Relaxed structures: CoAl

Films of CoAl with (110) faces were cut to different thicknesses. Each has the bulk's composition, and bare surfaces. The in-plane lattice was held at the bulk's, and all atoms relaxed.

The (110) surface of CoAl (Pm-3m), 4.0 Å film, relaxed in PBE (VASP):
4
Lattice="2.851 0 0 0 4.032 0 0 0 15.016" pbc="T T F"
Al 0 2.016 6.398
Co 1.426 0 6.596
Co 1.426 2.016 8.42
Al 0 0 8.618

The (110) surface of CoAl (Pm-3m), 16.1 Å film, relaxed in PBE (VASP):
16
Lattice="2.851 0 0 0 4.032 0 0 0 27.1119" pbc="T T F"
Al 0 2.016 6.392
Co 1.426 0 6.58
Al 0 0 8.506
Co 1.426 2.016 8.535
Co 1.426 0 10.542
Al 0 2.016 10.521
Al 0 0 12.545
Co 1.426 2.016 12.552
Co 1.426 0 14.56
Al 0 2.016 14.567
Al 0 0 16.591
Co 1.426 2.016 16.57
Co 1.426 0 18.577
Al 0 2.016 18.606
Co 1.426 2.016 20.532
Al 0 0 20.72
